Relaxed structures: Ge2Au2Te5

In Ge2Au2Te5, every Au atom was replaced by Sc, V, Ga or Y. Each began in the structure of Ge2Au2Te5, and the atoms and the lattice relaxed within its symmetry.

Ge2Au2Te5 (P-3m1), relaxed in PBEsol (Quantum ESPRESSO):
{"group": "P-3m1", "cell": {"a": 4.148, "c": 14.985}, "sites": [["Au", "2c", 0, 0, 0.3317], ["Ge", "2d", "1/3", "2/3", 0.8871], ["Te", "1a", 0, 0, 0], ["Te", "2d", "1/3", "2/3", 0.2244], ["Te", "2d", "1/3", "2/3", 0.5688]]}

Ge2Sc2Te5 (P-3m1), relaxed in PBEsol (Quantum ESPRESSO):
{"group": "P-3m1", "cell": {"a": 4.12, "c": 16.872}, "sites": [["Ge", "2d", "1/3", "2/3", 0.8993], ["Sc", "2c", 0, 0, 0.3161], ["Te", "1a", 0, 0, 0], ["Te", "2d", "1/3", "2/3", 0.2043], ["Te", "2d", "1/3", "2/3", 0.594]]}

Ge2V2Te5 (P-3m1), spin-polarized, unstable to distortion according to a learned potential, relaxed in PBEsol (Quantum ESPRESSO):
{"group": "P-3m1", "cell": {"a": 3.974, "c": 16.315}, "sites": [["Ge", "2d", "1/3", "2/3", 0.8924], ["Te", "1a", 0, 0, 0], ["Te", "2d", "1/3", "2/3", 0.2187], ["Te", "2d", "1/3", "2/3", 0.5917], ["V", "2c", 0, 0, 0.322]]}

Ge2Ga2Te5 (P-3m1), unstable to distortion according to a learned potential, relaxed in PBEsol (Quantum ESPRESSO):
{"group": "P-3m1", "cell": {"a": 4.066, "c": 16.33}, "sites": [["Ga", "2c", 0, 0, 0.3257], ["Ge", "2d", "1/3", "2/3", 0.8925], ["Te", "1a", 0, 0, 0], ["Te", "2d", "1/3", "2/3", 0.2079], ["Te", "2d", "1/3", "2/3", 0.5904]]}

Ge2Y2Te5 (P-3m1), unstable to distortion according to a learned potential, relaxed in PBEsol (Quantum ESPRESSO):
{"group": "P-3m1", "cell": {"a": 4.246, "c": 17.232}, "sites": [["Ge", "2d", "1/3", "2/3", 0.904], ["Te", "1a", 0, 0, 0], ["Te", "2d", "1/3", "2/3", 0.1947], ["Te", "2d", "1/3", "2/3", 0.5928], ["Y", "2c", 0, 0, 0.3125]]}

Ge2Sc2Te5 (P-3m1), held on the lattice of Ge2Au2Te5, relaxed in PBEsol (Quantum ESPRESSO):
{"group": "P-3m1", "cell": {"a": 4.147, "c": 14.981}, "sites": [["Ge", "2d", "1/3", "2/3", 0.8985], ["Sc", "2c", 0, 0, 0.3211], ["Te", "1a", 0, 0, 0], ["Te", "2d", "1/3", "2/3", 0.2083], ["Te", "2d", "1/3", "2/3", 0.5848]]}
